Crystal record: W5GeSi2 (Ima2)

The starting structure is that of W5Si3 (I4/mcm), with 1/3 of the Si replaced by Ge in one ordered arrangement.

Method
The geometry is from PBEsol (VASP, 500 eV cutoff) under symmetry constraints. Values from the machine-learned potential PET-MAD-S 1.6 follow a separate relaxation.

Computing times, on virtual CPUs of a shared server
Method | k-points | One run
PBEsol (VASP) | 7×7×7 | 2.6 min on 12 CPUs
PET-MAD-S 1.6 | n/a | under 1 s on 1 CPU
One run is the wall time to compute the 16-atom cell from scratch, at fixed geometry with those k-points, plus any analysis of its bands, orbitals and charges, which differs between methods.

The density of states is a broadened average over interpolated bands, and can be 20% or more from the value at the Fermi level itself. The k-mesh alone can make changes of about 3% in the density of states, so its trend here is hardly resolved. A review of the runs doubts the density of states, as the average over energy may be far from the value at the Fermi level itself, and can even change the other way.

Structure
The crystal is orthorhombic (Ima2). Its primitive cell in extended XYZ format, in Å:
16
Lattice="4.8358 -4.8296 -2.4738 4.8358 4.8296 2.4738 -4.8358 -4.8296 2.4738" pbc="T T T"
Si 2.421 0 0
Si 2.421 0 2.474
Si 4.043 -3.199 1.237
Si -0.793 -1.63 1.237
Ge 5.616 1.625 1.237
Ge 0.781 -6.454 1.237
W -1.697 -6.999 1.237
W 6.53 -2.675 1.237
W 7.286 0 0
W 2.451 -4.83 0
W 0.246 -0.696 3.711
W -0.266 -4.081 1.237
W 3.139 2.169 1.237
W 5.082 -4.133 -1.237
W 4.569 -0.749 1.237
W 1.694 -2.155 1.237

Properties
Formation energy (eV/atom): PBEsol gives −0.110, PET-MAD-S 1.6 gives −0.042
Volume per atom (Å³): PBEsol gives 14.44, PET-MAD-S 1.6 gives 14.48
Bulk modulus (GPa): PET-MAD-S 1.6 gives 250
Density of states within 0.4 eV of E_F (states/eV per atom): PBEsol gives 0.57

It has no band gap in PBEsol, and the states at the Fermi level are mainly W d.

Stability
At 0 K, PET-MAD-S 1.6 finds no imaginary vibration at the zone centre.